Crystal record: PbC11 (P-6m2)

PbC11 was built from SiC11 (P-6m2; itself made from C by substitution) by replacing Si by Pb.

How was it computed?
We optimised the atoms and lattice with plane-wave rev-vdW-DF2 in VASP, keeping the symmetry.

Computing times, on virtual CPUs of a shared server
Method | k-points | One run
rev-vdW-DF2 (VASP) | 15×15×2 | 2.1 min on 2 CPUs
r2SCAN+rVV10 (VASP) | 15×15×2 | 23 min on 2 CPUs
One run is the wall time to compute the 12-atom cell from scratch, at fixed geometry with those k-points, plus any analysis of its bands, orbitals and charges, which differs between methods.

A machine-learned potential finds that this structure, once disturbed, distorts and gains at least 2097 meV per atom. The density of states is a broadened average over interpolated bands, and can be 20% or more from the value at the Fermi level itself. The formation energy's elemental references include diamond-cubic C.

Where are the atoms?
The crystal is hexagonal (P-6m2). Its primitive cell in fractional coordinates:
a, b, c = 2.838, 2.838, 19.97 Å; α, β, γ = 90°, 90°, 120°
C 0 0 0.8334
C 0 0 0
C 0.3333 0.6667 0.8338
C 0 0 0.1666
C 0 0 0.3319
C 0.3333 0.6667 0.1662
C 0.6667 0.3333 0.3319
C 0 0 0.5
C 0 0 0.6681
C 0.3333 0.6667 0.5
C 0.6667 0.3333 0.6681
Pb 0.6667 0.3333 0

What does the calculation predict?
Property | rev-vdW-DF2
Formation energy (eV/atom) | 2.323
Volume per atom (Å³) | 11.61
Density of states within 0.4 eV of E_F (states/eV per atom) | 0.10

It has no band gap in rev-vdW-DF2, and the states at the Fermi level are mainly C p.

What is known of its stability?
In rev-vdW-DF2 it is unstable against its elements.